Relaxed structures: InVO4

The amount of Te in InVO4 was varied, by putting it in place of one In atom (site 1 of 2) in cells of 48 and 24 atoms. In each cell the atoms and the lattice relaxed.

Te substituting for In (site 1 of 2) in InVO4 (C2/m), 12.5% Te, spin-polarized, relaxed in HSE06:
{"group": "C2", "cell": {"a": 15.416, "b": 9.601, "c": 10.191, "beta": 117.42}, "sites": [["In", "2a", 0, 0.1827, 0], ["In", "2a", 0, 0.8036, 0], ["In", "2b", 0, 0.3182, 0.5], ["In", "4c", 0.1807, 0.4961, 0.4681], ["In", "4c", 0.1832, 0.9943, 0.9707], ["O", "4c", 0.015, 0.6431, 0.8724], ["O", "4c", 0.0162, 0.1557, 0.3737], ["O", "4c", 0.0168, 0.9945, 0.8711], ["O", "4c", 0.0189, 0.3498, 0.8841], ["O", "4c", 0.0221, 0.4818, 0.3724], ["O", "4c", 0.0461, 0.8716, 0.4202], ["O", "4c", 0.1553, 0.8406, 0.1058], ["O", "4c", 0.1564, 0.1536, 0.1035], ["O", "4c", 0.16, 0.3413, 0.6108], ["O", "4c", 0.1619, 0.6561, 0.6046], ["O", "4c", 0.1687, 0.4937, 0.8783], ["O", "4c", 0.1724, 0.0262, 0.3732], ["O", "4c", 0.191, 0.843, 0.821], ["O", "4c", 0.1962, 0.6485, 0.3264], ["O", "4c", 0.1969, 0.353, 0.3228], ["O", "4c", 0.1985, 0.1437, 0.8281], ["Te", "2b", 0, 0.7203, 0.5], ["V", "4c", 0.049, 0.4936, 0.8259], ["V", "4c", 0.0557, 0.0145, 0.3283], ["V", "4c", 0.2487, 0.251, 0.2489], ["V", "4c", 0.249, 0.7419, 0.2481]]}

Te substituting for In (site 1 of 2) in InVO4 (C2/m), 12.5% Te, spin-polarized, relaxed in PBEsol:
{"group": "C2", "cell": {"a": 15.376, "b": 9.567, "c": 10.213, "beta": 117.07}, "sites": [["In", "2a", 0, 0.1817, 0], ["In", "2a", 0, 0.8063, 0], ["In", "2b", 0, 0.3178, 0.5], ["In", "4c", 0.1814, 0.4961, 0.4684], ["In", "4c", 0.1827, 0.994, 0.9692], ["O", "4c", 0.0123, 0.1562, 0.3706], ["O", "4c", 0.0133, 0.3491, 0.8784], ["O", "4c", 0.0157, 0.6454, 0.8729], ["O", "4c", 0.0169, 0.9942, 0.8731], ["O", "4c", 0.0211, 0.4875, 0.3748], ["O", "4c", 0.0452, 0.8682, 0.4159], ["O", "4c", 0.1555, 0.8427, 0.1071], ["O", "4c", 0.1565, 0.1544, 0.1011], ["O", "4c", 0.1592, 0.6529, 0.6062], ["O", "4c", 0.1592, 0.3415, 0.6086], ["O", "4c", 0.1693, 0.4896, 0.8791], ["O", "4c", 0.1735, 0.0303, 0.3717], ["O", "4c", 0.1884, 0.8422, 0.8199], ["O", "4c", 0.1936, 0.6492, 0.3261], ["O", "4c", 0.1977, 0.352, 0.3248], ["O", "4c", 0.1981, 0.1436, 0.8277], ["Te", "2b", 0, 0.7143, 0.5], ["V", "4c", 0.0484, 0.4939, 0.8246], ["V", "4c", 0.0554, 0.0146, 0.3267], ["V", "4c", 0.2488, 0.7433, 0.2488], ["V", "4c", 0.2493, 0.249, 0.2487]]}

Te substituting for In (site 1 of 2) in InVO4 (C2/m), 12.5% Te, spin-polarized, relaxed in r2SCAN:
{"group": "C2", "cell": {"a": 15.404, "b": 9.591, "c": 10.204, "beta": 117.23}, "sites": [["In", "2a", 0, 0.1816, 0], ["In", "2a", 0, 0.805, 0], ["In", "2b", 0, 0.3181, 0.5], ["In", "4c", 0.1808, 0.4959, 0.4678], ["In", "4c", 0.1826, 0.9939, 0.9693], ["O", "4c", 0.0135, 0.1568, 0.371], ["O", "4c", 0.0162, 0.6449, 0.873], ["O", "4c", 0.0165, 0.3486, 0.8817], ["O", "4c", 0.0165, 0.994, 0.8721], ["O", "4c", 0.0215, 0.4836, 0.373], ["O", "4c", 0.0475, 0.8701, 0.4202], ["O", "4c", 0.1552, 0.8424, 0.1069], ["O", "4c", 0.1565, 0.1539, 0.1016], ["O", "4c", 0.1596, 0.3412, 0.6091], ["O", "4c", 0.1602, 0.6534, 0.6056], ["O", "4c", 0.1698, 0.4906, 0.8779], ["O", "4c", 0.1736, 0.0304, 0.3718], ["O", "4c", 0.1881, 0.8417, 0.82], ["O", "4c", 0.1936, 0.6497, 0.3265], ["O", "4c", 0.1976, 0.3527, 0.3238], ["O", "4c", 0.1985, 0.1431, 0.8279], ["Te", "2b", 0, 0.7192, 0.5], ["V", "4c", 0.0492, 0.4934, 0.8255], ["V", "4c", 0.056, 0.0153, 0.3277], ["V", "4c", 0.2486, 0.7428, 0.2487], ["V", "4c", 0.2494, 0.2494, 0.2486]]}

Te substituting for In (site 1 of 2) in InVO4 (C2/m), 12.5% Te, spin-polarized, relaxed in r2SCAN+rVV10:
{"group": "C2", "cell": {"a": 15.349, "b": 9.557, "c": 10.155, "beta": 117.27}, "sites": [["In", "2a", 0, 0.1808, 0], ["In", "2a", 0, 0.8049, 0], ["In", "2b", 0, 0.3186, 0.5], ["In", "4c", 0.181, 0.4956, 0.4678], ["In", "4c", 0.1821, 0.9932, 0.9679], ["O", "4c", 0.0104, 0.1573, 0.3683], ["O", "4c", 0.0124, 0.3484, 0.8781], ["O", "4c", 0.0159, 0.9927, 0.871], ["O", "4c", 0.0191, 0.6458, 0.8744], ["O", "4c", 0.021, 0.4852, 0.3738], ["O", "4c", 0.0535, 0.8727, 0.4277], ["O", "4c", 0.1549, 0.8445, 0.1082], ["O", "4c", 0.1567, 0.1551, 0.0989], ["O", "4c", 0.159, 0.6499, 0.6073], ["O", "4c", 0.16, 0.3396, 0.607], ["O", "4c", 0.1702, 0.4836, 0.8783], ["O", "4c", 0.1739, 0.0389, 0.3709], ["O", "4c", 0.1846, 0.8395, 0.8178], ["O", "4c", 0.1903, 0.6509, 0.3251], ["O", "4c", 0.2, 0.1416, 0.8277], ["O", "4c", 0.2, 0.3533, 0.325], ["Te", "2b", 0, 0.7204, 0.5], ["V", "4c", 0.0493, 0.4922, 0.8254], ["V", "4c", 0.0568, 0.0168, 0.329], ["V", "4c", 0.2475, 0.7428, 0.249], ["V", "4c", 0.2494, 0.7482, 0.7514]]}

Te substituting for In (site 1 of 2) in InVO4 (C2/m), 25% Te, spin-polarized, relaxed in PBEsol:
24
Lattice="4.9602 -4.9276 0.1767 4.9602 4.9276 0.1767 -1.5133 0 6.7997" pbc="T T T"
Te 4.96 -2.675 0.177
In 4.96 3.049 0.177
O 1.522 -0.328 0.304
O 6.398 1.531 0.466
O 5.864 -1.17 1.088
V 7.018 0.108 1.083
O 5.093 -3.444 2.331
O 4.987 3.309 2.348
In 1.584 -0.117 2.499
O 3.119 -1.579 2.733
O 7.485 0.25 2.676
O 3.08 1.371 2.785
V 4.204 -2.545 3.577
V 4.204 2.308 3.577
O 5.288 -1.579 4.42
O 5.327 1.371 4.369
O 0.922 0.25 4.478
In 6.824 -0.117 4.654
O 3.315 -3.444 4.822
O 3.42 3.309 4.805
O 2.543 -1.17 6.065
V 1.389 0.108 6.071
O 2.009 1.531 6.687
O 6.885 -0.328 6.849

Te substituting for In (site 1 of 2) in InVO4 (C2/m), 25% Te, spin-polarized, relaxed in r2SCAN:
24
Lattice="4.936 -4.9501 0.1971 4.936 4.9501 0.1971 -1.4783 0 6.8066" pbc="T T T"
Te 4.936 -2.619 0.197
In 4.936 3.057 0.197
O 1.559 -0.38 0.309
O 6.371 1.533 0.508
V 6.965 0.102 1.125
O 5.758 -1.144 1.183
O 5.078 -3.465 2.37
O 4.968 3.325 2.37
In 1.583 -0.114 2.505
O 7.46 0.241 2.703
O 3.106 -1.585 2.756
O 3.074 1.381 2.808
V 4.197 -2.547 3.6
V 4.197 2.318 3.6
O 5.288 -1.585 4.445
O 5.319 1.381 4.393
O 0.934 0.241 4.497
In 6.81 -0.114 4.696
O 3.316 -3.465 4.831
O 3.426 3.325 4.83
O 2.636 -1.144 6.018
V 1.429 0.102 6.075
O 2.023 1.533 6.693
O 6.835 -0.38 6.891

Te substituting for In (site 1 of 2) in InVO4 (C2/m), 25% Te, spin-polarized, relaxed in r2SCAN+rVV10:
24
Lattice="4.9084 -4.936 0.1962 4.9084 4.936 0.1962 -1.4702 0 6.7801" pbc="T T T"
Te 4.908 -2.605 0.196
In 4.908 3.046 0.196
O 1.556 -0.385 0.299
O 6.349 1.54 0.506
V 6.923 0.105 1.134
O 5.697 -1.12 1.208
O 5.054 -3.464 2.345
O 4.944 3.317 2.36
In 1.582 -0.12 2.488
O 3.087 -1.597 2.739
O 7.435 0.253 2.706
O 3.059 1.375 2.782
V 4.173 -2.56 3.586
V 4.173 2.311 3.586
O 5.26 -1.597 4.434
O 5.287 1.375 4.39
O 0.912 0.253 4.467
In 6.765 -0.12 4.684
O 3.292 -3.464 4.827
O 3.403 3.317 4.812
O 2.649 -1.12 5.965
V 1.424 0.105 6.039
O 1.998 1.54 6.667
O 6.791 -0.385 6.873

Te substituting for In (site 1 of 2) in InVO4 (C2/m), 25% Te, spin-polarized, relaxed in HISS:
24
Lattice="4.9088 -4.9133 0.2028 4.9088 4.9133 0.2028 -1.4611 0 6.7789" pbc="T T T"
Te 4.909 -2.594 0.203
In 4.909 3.04 0.203
O 1.555 -0.374 0.319
O 6.32 1.502 0.525
V 6.926 0.094 1.115
O 5.744 -1.155 1.152
O 5.054 -3.424 2.407
O 4.939 3.299 2.368
In 1.568 -0.104 2.506
O 7.392 0.208 2.671
O 3.101 -1.551 2.757
O 3.065 1.378 2.829
V 4.178 -2.496 3.592
V 4.178 2.303 3.592
O 5.256 -1.551 4.428
O 5.291 1.378 4.356
O 0.965 0.208 4.513
In 6.788 -0.104 4.678
O 3.303 -3.424 4.778
O 3.417 3.299 4.816
O 2.613 -1.155 6.033
V 1.431 0.094 6.069
O 2.037 1.502 6.659
O 6.802 -0.374 6.865
